Computed properties of MgAl2HfN4 (P2/m)

MgAl2HfN4 was derived from MgSc2HfN4 (P2/m) by replacing Sc by Al.

The geometry is from r2SCAN (our DFT code, 500 eV cutoff) under symmetry constraints. Single-point runs followed with RPA@r2SCAN (VASP). Values from the hybrid HSE06 (VASP) and PBEsol (our DFT code) follow a separate relaxation.

Computing times, on virtual CPUs of a shared AMD EPYC server
Method | k-points | One run
r2SCAN (our DFT code) | 8×13×8 | 81 s on 1 CPU
PBEsol (our DFT code) | 8×13×8 | 59 s on 1 CPU
MS0 (VASP) | 8×13×8 | not given
HSE06 (VASP) | 3×5×3 | not given
RPA@r2SCAN (VASP) | n/a | not given
One run is the wall time to compute the 8-atom cell from scratch, at fixed geometry with those k-points, plus any analysis of its bands, orbitals and charges, which differs between methods. Semilocal runs correct the energies, forces and stresses of HSE06 (VASP) for a coarse k-mesh, and a single run's time leaves them out. The RPA's time for a cell covers about twenty starts of its program, on the primitive cell and several k-meshes, which count as one run.

The RPA's numerical error is about 5 meV per atom in a crystal with a clear gap and 15 in one without, or at times three times that, so it doesn't resolve smaller differences. The HSE06 k-mesh is coarse, which can put its gap about 0.05 eV off.

The crystal is monoclinic (P2/m). Its primitive cell in extended XYZ format, in Å:
8
Lattice="5.168 0 0.028 0 3.0425 0 -1.6737 0 4.9061" pbc="T T T"
N 0.046 0 3.617
N 3.448 0 1.317
N 0.876 1.521 1.349
N 2.618 1.521 3.585
Mg 0 0 0
Al -0.837 1.521 2.453
Al 1.747 0 2.467
Hf 2.584 1.521 0.014

Hf has 6 N at 2.17 to 2.18 Å; Mg has 6 N at 2.15 to 2.21 Å; Al has 6 N at 2.04 to 2.11 Å.

Property | r2SCAN | HSE06 | PBEsol | RPA@r2SCAN
Band gap (eV) | 1.22 | 1.92 | 0.73 | n/a
Formation energy (eV/atom) | −1.469 | −1.416 | −1.371 | −1.438
Volume per atom (Å³) | 9.66 | 9.57 | 9.64 | n/a
Bulk modulus (GPa) | n/a | n/a | 230 | n/a
Harmonic-mean electron mass (m_e) | 0.367 | 0.358 | 0.331 | n/a
Harmonic-mean hole mass (m_e) | 0.49 | 0.48 | 0.47 | n/a
Shear modulus (GPa) | n/a | n/a | 164 | n/a

In r2SCAN the gap is direct; the valence edge is mainly N p; the conduction edge is mainly Hf d.

At 0 K, r2SCAN finds no imaginary vibration at the zone centre.